Relaxed structures: Mg3Nb2O8

A uniaxial stress strained Mg3Nb2O8 along [100]. Positive strain is tensile. Indices refer to the conventional cell of the ordered crystal (C2/m). The atoms and the rest of the lattice relaxed, so that the only stress is the imposed one.

Mg3Nb2O8 (C2/m), relaxed in r2SCAN (VASP):
{"group": "C2/m", "cell": {"a": 10.473, "b": 6.064, "c": 5.161, "beta": 111.62}, "sites": [["Mg", "2a", 0, 0, 0], ["Mg", "4h", 0, 0.2567, 0.5], ["Nb", "4i", 0.1889, 0.5, 0.1521], ["O", "4i", 0.1154, 0, 0.7448], ["O", "4i", 0.1164, 0.5, 0.7681], ["O", "8j", 0.118, 0.2515, 0.2551]]}

Mg3Nb2O8 (C2/m), -1% uniaxial strain along [100], relaxed in r2SCAN (VASP):
{"group": "C2/m", "cell": {"a": 10.368, "b": 6.085, "c": 5.168, "beta": 111.15}, "sites": [["Mg", "2a", 0, 0, 0], ["Mg", "4h", 0, 0.2568, 0.5], ["Nb", "4i", 0.1883, 0.5, 0.1486], ["O", "4i", 0.1148, 0, 0.7437], ["O", "4i", 0.1167, 0.5, 0.7661], ["O", "8j", 0.1181, 0.2515, 0.253]]}

Mg3Nb2O8 (C2/m), -1% uniaxial strain along [100], relaxed in PBEsol (VASP):
{"group": "C2/m", "cell": {"a": 10.327, "b": 6.098, "c": 5.184, "beta": 111.0}, "sites": [["Mg", "2a", 0, 0, 0], ["Mg", "4h", 0, 0.2571, 0.5], ["Nb", "4i", 0.1877, 0.5, 0.1456], ["O", "4i", 0.115, 0, 0.743], ["O", "4i", 0.1171, 0.5, 0.7653], ["O", "8j", 0.1184, 0.2521, 0.2516]]}

Mg3Nb2O8 (C2/m), -2% uniaxial strain along [100], relaxed in r2SCAN (VASP):
{"group": "C2/m", "cell": {"a": 10.264, "b": 6.109, "c": 5.173, "beta": 110.62}, "sites": [["Mg", "2a", 0, 0, 0], ["Mg", "4h", 0, 0.2568, 0.5], ["Nb", "4i", 0.1877, 0.5, 0.1447], ["O", "4i", 0.1142, 0, 0.7424], ["O", "4i", 0.1169, 0.5, 0.7638], ["O", "8j", 0.1184, 0.2515, 0.2506]]}

Mg3Nb2O8 (C2/m), -2% uniaxial strain along [100], relaxed in PBEsol (VASP):
{"group": "C2/m", "cell": {"a": 10.223, "b": 6.122, "c": 5.189, "beta": 110.48}, "sites": [["Mg", "2a", 0, 0, 0], ["Mg", "4h", 0, 0.2571, 0.5], ["Nb", "4i", 0.1872, 0.5, 0.1416], ["O", "4i", 0.1143, 0, 0.7417], ["O", "4i", 0.1173, 0.5, 0.7628], ["O", "8j", 0.1187, 0.2521, 0.249]]}

Mg3Nb2O8 (C2/m), -3% uniaxial strain along [100], relaxed in r2SCAN (VASP):
{"group": "C2/m", "cell": {"a": 10.159, "b": 6.134, "c": 5.178, "beta": 110.21}, "sites": [["Mg", "2a", 0, 0, 0], ["Mg", "4h", 0, 0.2568, 0.5], ["Nb", "4i", 0.187, 0.5, 0.1417], ["O", "4i", 0.1137, 0, 0.7413], ["O", "4i", 0.1168, 0.5, 0.7621], ["O", "8j", 0.1185, 0.2514, 0.2489]]}

Mg3Nb2O8 (C2/m), -3% uniaxial strain along [100], relaxed in PBEsol (VASP):
{"group": "C2/m", "cell": {"a": 10.119, "b": 6.147, "c": 5.196, "beta": 110.16}, "sites": [["Mg", "2a", 0, 0, 0], ["Mg", "4h", 0, 0.2572, 0.5], ["Nb", "4i", 0.1863, 0.5, 0.1393], ["O", "4i", 0.1138, 0, 0.7408], ["O", "4i", 0.1172, 0.5, 0.7616], ["O", "8j", 0.1188, 0.252, 0.2479]]}

Mg3Nb2O8 (C2/m), -3% uniaxial strain along [100], other dimensions held, relaxed in r2SCAN (VASP):
{"group": "C2/m", "cell": {"a": 10.159, "b": 6.064, "c": 5.14, "beta": 111.03}, "sites": [["Mg", "2a", 0, 0, 0], ["Mg", "4h", 0, 0.257, 0.5], ["Nb", "4i", 0.1878, 0.5, 0.1478], ["O", "4i", 0.1133, 0, 0.7429], ["O", "4i", 0.1168, 0.5, 0.764], ["O", "8j", 0.1193, 0.2489, 0.2539]]}

Mg3Nb2O8 (C2/m), -3% uniaxial strain along [100], other dimensions held, relaxed in PBEsol (VASP):
{"group": "C2/m", "cell": {"a": 10.119, "b": 6.078, "c": 5.157, "beta": 110.87}, "sites": [["Mg", "2a", 0, 0, 0], ["Mg", "4h", 0, 0.2573, 0.5], ["Nb", "4i", 0.1872, 0.5, 0.1446], ["O", "4i", 0.1134, 0, 0.742], ["O", "4i", 0.1173, 0.5, 0.763], ["O", "8j", 0.1197, 0.2495, 0.2525]]}
